Relaxed structures: MgHgS2

Superlattices of MgHgS2 and MgCdS2 were built with (001) interfaces. Each has n planes of Hg and then n of Cd, and n was varied. Each stands free: its atoms and lattice relaxed, so the two kinds of layer share one in-plane lattice. The two pure crystals are given unstrained, in the same structure.

MgHgS2 (I-42d), relaxed in HSE06 (VASP):
{"group": "I-42d", "cell": {"a": 5.771, "c": 11.643}, "sites": [["Hg", "4b", 0, 0, 0.5], ["Mg", "4a", 0, 0, 0], ["S", "8d", 0.2323, 0.75, 0.125]]}

MgHgS2 (I-42d), relaxed in PBEsol (VASP):
{"group": "I-42d", "cell": {"a": 5.735, "c": 11.628}, "sites": [["Hg", "4b", 0, 0, 0.5], ["Mg", "4a", 0, 0, 0], ["S", "8d", 0.234, 0.75, 0.125]]}

MgHgS2 (I-42d), relaxed in SOGGA (VASP):
{"group": "I-42d", "cell": {"a": 5.714, "c": 11.6}, "sites": [["Hg", "4b", 0, 0, 0.5], ["Mg", "4a", 0, 0, 0], ["S", "8d", 0.235, 0.75, 0.125]]}

MgCdS2 (I-42d), relaxed in HSE06 (VASP):
{"group": "I-42d", "cell": {"a": 5.766, "c": 11.556}, "sites": [["Cd", "4b", 0, 0, 0.5], ["Mg", "4a", 0, 0, 0], ["S", "8d", 0.2345, 0.75, 0.125]]}

MgCdS2 (I-42d), relaxed in SOGGA (VASP):
{"group": "I-42d", "cell": {"a": 5.711, "c": 11.483}, "sites": [["Cd", "4b", 0, 0, 0.5], ["Mg", "4a", 0, 0, 0], ["S", "8d", 0.2378, 0.75, 0.125]]}
